Relaxed structures: Al5N3PAs

Hydrostatic pressure was applied to Al5N3PAs. The atoms and the lattice relaxed at each pressure.

Al5N3PAs (R3m), relaxed in PBEsol (Quantum ESPRESSO):
{"group": "R3m", "cell": {"a": 3.334, "c": 43.766}, "sites": [["Al", "3a", 0, 0, 0.0053], ["Al", "3a", 0, 0, 0.1952], ["Al", "3a", 0, 0, 0.3945], ["Al", "3a", 0, 0, 0.6163], ["Al", "3a", 0, 0, 0.7834], ["As", "3a", 0, 0, 0.5598], ["N", "3a", 0, 0, 0.351], ["N", "3a", 0, 0, 0.7402], ["N", "3a", 0, 0, 0.9614], ["P", "3a", 0, 0, 0.143]]}

Al5N3PAs (R3m), at 5 GPa, relaxed in r2SCAN (VASP):
{"group": "R3m", "cell": {"a": 3.33, "c": 42.692}, "sites": [["Al", "3a", 0, 0, 0.2155], ["Al", "3a", 0, 0, 0.3849], ["Al", "3a", 0, 0, 0.6052], ["Al", "3a", 0, 0, 0.8036], ["Al", "3a", 0, 0, 0.9951], ["As", "3a", 0, 0, 0.441], ["N", "3a", 0, 0, 0.0394], ["N", "3a", 0, 0, 0.2594], ["N", "3a", 0, 0, 0.6492], ["P", "3a", 0, 0, 0.8567]]}

Al5N3PAs (R3m), at 5 GPa, relaxed in PBEsol (Quantum ESPRESSO) (doubtful: the cell's symmetry or starting geometry may have kept it from a lower structure):
{"group": "R3m", "cell": {"a": 3.264, "c": 43.697}, "sites": [["Al", "3a", 0, 0, 0.0052], ["Al", "3a", 0, 0, 0.1951], ["Al", "3a", 0, 0, 0.3942], ["Al", "3a", 0, 0, 0.6164], ["Al", "3a", 0, 0, 0.7827], ["As", "3a", 0, 0, 0.5607], ["N", "3a", 0, 0, 0.3509], ["N", "3a", 0, 0, 0.7397], ["N", "3a", 0, 0, 0.9616], ["P", "3a", 0, 0, 0.1434]]}

Al5N3PAs (R3m), at 10 GPa, relaxed in r2SCAN (VASP) (doubtful: the cell's symmetry or starting geometry may have kept it from a lower structure):
{"group": "R3m", "cell": {"a": 3.059, "c": 47.441}, "sites": [["Al", "3a", 0, 0, 0.223], ["Al", "3a", 0, 0, 0.38], ["Al", "3a", 0, 0, 0.6084], ["Al", "3a", 0, 0, 0.8091], ["Al", "3a", 0, 0, 0.9941], ["As", "3a", 0, 0, 0.4314], ["N", "3a", 0, 0, 0.0333], ["N", "3a", 0, 0, 0.2622], ["N", "3a", 0, 0, 0.6476], ["P", "3a", 0, 0, 0.8607]]}

Al5N3PAs (R3m), at 10 GPa, relaxed in PBEsol (Quantum ESPRESSO):
{"group": "R3m", "cell": {"a": 3.05, "c": 47.532}, "sites": [["Al", "3a", 0, 0, 0.2231], ["Al", "3a", 0, 0, 0.3803], ["Al", "3a", 0, 0, 0.6085], ["Al", "3a", 0, 0, 0.8088], ["Al", "3a", 0, 0, 0.9943], ["As", "3a", 0, 0, 0.4317], ["N", "3a", 0, 0, 0.0335], ["N", "3a", 0, 0, 0.2623], ["N", "3a", 0, 0, 0.6477], ["P", "3a", 0, 0, 0.8599]]}

Al5N3PAs (R3m), at 15 GPa, relaxed in r2SCAN (VASP):
{"group": "R3m", "cell": {"a": 3.027, "c": 47.005}, "sites": [["Al", "3a", 0, 0, 0.0057], ["Al", "3a", 0, 0, 0.191], ["Al", "3a", 0, 0, 0.3916], ["Al", "3a", 0, 0, 0.6196], ["Al", "3a", 0, 0, 0.7772], ["As", "3a", 0, 0, 0.5683], ["N", "3a", 0, 0, 0.3523], ["N", "3a", 0, 0, 0.7379], ["N", "3a", 0, 0, 0.9664], ["P", "3a", 0, 0, 0.1399]]}

Al5N3PAs (R3m), at 15 GPa, relaxed in PBEsol (Quantum ESPRESSO):
{"group": "R3m", "cell": {"a": 3.016, "c": 47.093}, "sites": [["Al", "3a", 0, 0, 0.2229], ["Al", "3a", 0, 0, 0.3808], ["Al", "3a", 0, 0, 0.6086], ["Al", "3a", 0, 0, 0.8082], ["Al", "3a", 0, 0, 0.9946], ["As", "3a", 0, 0, 0.4321], ["N", "3a", 0, 0, 0.0339], ["N", "3a", 0, 0, 0.2621], ["N", "3a", 0, 0, 0.6478], ["P", "3a", 0, 0, 0.8589]]}
